Relaxed structures: NbO2

The crystal structure of NbO2 at 6 GPa was changed from fluorite to rutile or anatase. The composition was held, and the atoms and the lattice relaxed at 6 GPa within each structure's symmetry.

NbO2 (Fm-3m), at 6 GPa, relaxed in r2SCAN (VASP):
{"group": "Fm-3m", "cell": {"a": 4.938}, "sites": [["Nb", "4a", 0, 0, 0], ["O", "8c", 0.25, 0.25, 0.25]]}

NbO2 (Fm-3m), at 6 GPa, relaxed in PBE (CP2K):
{"group": "Fm-3m", "cell": {"a": 4.98}, "sites": [["Nb", "4a", 0, 0, 0], ["O", "8c", 0.25, 0.25, 0.25]]}

NbO2 (P42/mnm), at 6 GPa, relaxed in PBE (CP2K):
{"group": "P4_2/mnm", "cell": {"a": 4.933, "c": 2.914}, "sites": [["Nb", "2b", 0, 0, 0.5], ["O", "4f", 0.2109, 0.2109, 0]]}

NbO2 (I41/amd), at 6 GPa, relaxed in r2SCAN (VASP):
{"group": "I4_1/amd", "origin": 2, "cell": {"a": 3.987, "c": 8.65}, "sites": [["Nb", "4a", 0, 0.25, 0.875], ["O", "8e", 0, 0.25, 0.1222]]}

NbO2 (I41/amd), at 6 GPa, relaxed in PBEsol (GPAW):
{"group": "I4_1/amd", "origin": 2, "cell": {"a": 3.969, "c": 8.544}, "sites": [["Nb", "4a", 0, 0.25, 0.875], ["O", "8e", 0, 0.25, 0.1233]]}
